Relaxed structures: MoNi3

Films of MoNi3 with (100) faces were cut to different thicknesses. Each has the bulk's composition, and bare surfaces. The in-plane lattice was held at the bulk's, and all atoms relaxed.

MoNi3 (Pmmn), relaxed in LDA (Quantum ESPRESSO):
{"group": "Pmmn", "origin": 2, "cell": {"a": 4.142, "b": 4.918, "c": 4.364}, "sites": [["Mo", "2a", 0.25, 0.25, 0.6555], ["Ni", "2b", 0.25, 0.75, 0.667], ["Ni", "4e", 0.25, 0.5015, 0.1598]]}

The (100) surface of MoNi3 (Pmmn), 4.1 Å film, relaxed in LDA (Quantum ESPRESSO):
8
Lattice="4.9185 0 0 0 4.3642 0 0 0 15.0708" pbc="T T F"
Ni 2.459 1.481 6.483
Ni 1.246 3.654 6.522
Ni 3.673 3.654 6.522
Mo 0 1.537 6.649
Mo 2.459 2.828 8.422
Ni 1.214 0.71 8.549
Ni 3.705 0.71 8.549
Ni 0 2.883 8.587

The (100) surface of MoNi3 (Pmmn), 6.2 Å film, relaxed in LDA (Quantum ESPRESSO):
12
Lattice="4.9185 0 0 0 4.3642 0 0 0 17.1416" pbc="T T F"
Ni 2.459 1.454 6.528
Mo 0 1.504 6.578
Ni 1.25 3.651 6.556
Ni 3.668 3.651 6.556
Ni 1.218 0.724 8.571
Ni 3.7 0.724 8.571
Ni 0 2.907 8.571
Mo 2.459 2.87 8.571
Mo 0 1.504 10.564
Ni 2.459 1.454 10.613
Ni 1.25 3.651 10.585
Ni 3.668 3.651 10.585

The (100) surface of MoNi3 (Pmmn), 8.3 Å film, relaxed in LDA (Quantum ESPRESSO):
16
Lattice="4.9185 0 0 0 4.3642 0 0 0 19.2124" pbc="T T F"
Ni 2.459 1.426 6.532
Ni 1.25 3.634 6.54
Ni 3.669 3.634 6.54
Mo 0 1.505 6.582
Mo 2.459 2.854 8.532
Ni 1.222 0.702 8.589
Ni 3.697 0.702 8.589
Ni 0 2.887 8.567
Ni 2.459 1.477 10.645
Ni 1.237 3.663 10.624
Ni 3.681 3.663 10.624
Mo 0 1.51 10.68
Mo 2.459 2.859 12.63
Ni 1.209 0.73 12.673
Ni 3.709 0.73 12.673
Ni 0 2.938 12.68
